Relaxed structures: HfSeTe

A uniaxial stress strained HfSeTe along [1-100]. Positive strain is tensile. The atoms and the rest of the lattice relaxed, so that the only stress is the imposed one.

HfSeTe (P3m1), -3% uniaxial strain along [1-100], relaxed in PBE+D3(BJ) (VASP):
{"group": "Cm", "cell": {"a": 6.372, "b": 3.812, "c": 6.415, "beta": 90.73}, "sites": [["Hf", "2a", 0.3327, 0, 0.9812], ["Se", "2a", 0.1671, 0.5, 0.7424], ["Te", "2a", 0.0002, 0, 0.2764]]}

HfSeTe (P3m1), -1.5% uniaxial strain along [1-100], relaxed in PBE+D3(BJ) (VASP):
{"group": "Cm", "cell": {"a": 6.47, "b": 3.802, "c": 6.393, "beta": 90.33}, "sites": [["Hf", "2a", 0.3331, 0, 0.9811], ["Se", "2a", 0.167, 0.5, 0.7433], ["Te", "2a", 0.4999, 0.5, 0.2755]]}

HfSeTe (P3m1), +1.5% uniaxial strain along [1-100], relaxed in PBE+D3(BJ) (VASP):
{"group": "Cm", "cell": {"a": 6.668, "b": 3.783, "c": 6.357, "beta": 90.31}, "sites": [["Hf", "2a", 0.1665, 0.5, 0.9809], ["Se", "2a", 0.3336, 0, 0.7456], ["Te", "2a", 0.4999, 0.5, 0.2735]]}

HfSeTe (P3m1), +3% uniaxial strain along [1-100], relaxed in PBE+D3(BJ) (VASP):
{"group": "Cm", "cell": {"a": 6.766, "b": 3.774, "c": 6.338, "beta": 90.6}, "sites": [["Hf", "2a", 0.1662, 0.5, 0.9807], ["Se", "2a", 0.334, 0, 0.7466], ["Te", "2a", 0.4998, 0.5, 0.2727]]}

HfSeTe (P3m1), +3% uniaxial strain along [1-100], other dimensions held, relaxed in PBE+D3(BJ) (VASP):
{"group": "Cm", "cell": {"a": 6.766, "b": 3.793, "c": 6.375, "beta": 90.0}, "sites": [["Hf", "2a", 0.1667, 0.5, 0.9808], ["Se", "2a", 0.3357, 0, 0.7485], ["Te", "2a", 0.4976, 0.5, 0.2707]]}
